Relaxed structures: Pt

One point defect at a time was put into pure Pt: Pt vacancy; Pt interstitial; H interstitial. The perfect cell has 27 atoms. Its lattice was held, and the atoms relaxed.

A neutral Pt vacancy in Pt (Fm-3m), 27-atom cell, relaxed in r2SCAN:
{"group": "Fm-3m", "cell": {"a": 11.82}, "sites": [["Pt", "24e", 0, 0, 0.3321], ["Pt", "32f", 0.1667, 0.1667, 0.3333], ["Pt", "48h", 0, 0.1627, 0.1627]]}

A neutral Pt interstitial in Pt (Fm-3m), 27-atom cell, relaxed in r2SCAN:
{"group": "Fm-3m", "cell": {"a": 11.82}, "sites": [["Pt", "4a", 0, 0, 0], ["Pt", "4b", 0, 0, 0.5], ["Pt", "24e", 0, 0, 0.3005], ["Pt", "32f", 0.1655, 0.1655, 0.3345], ["Pt", "48h", 0, 0.1679, 0.1679]]}

A neutral H interstitial in Pt (Fm-3m), 27-atom cell, relaxed in r2SCAN:
{"group": "Fm-3m", "cell": {"a": 11.82}, "sites": [["H", "4b", 0, 0, 0.5], ["Pt", "4a", 0, 0, 0], ["Pt", "24e", 0, 0, 0.3305], ["Pt", "32f", 0.167, 0.167, 0.333], ["Pt", "48h", 0, 0.1667, 0.1667]]}

A neutral H interstitial in Pt (Fm-3m), 27-atom cell, relaxed in PBE:
{"group": "Fm-3m", "cell": {"a": 11.911}, "sites": [["H", "4b", 0, 0, 0.5], ["Pt", "4a", 0, 0, 0], ["Pt", "24e", 0, 0, 0.3305], ["Pt", "32f", 0.167, 0.167, 0.333], ["Pt", "48h", 0, 0.1667, 0.1667]]}
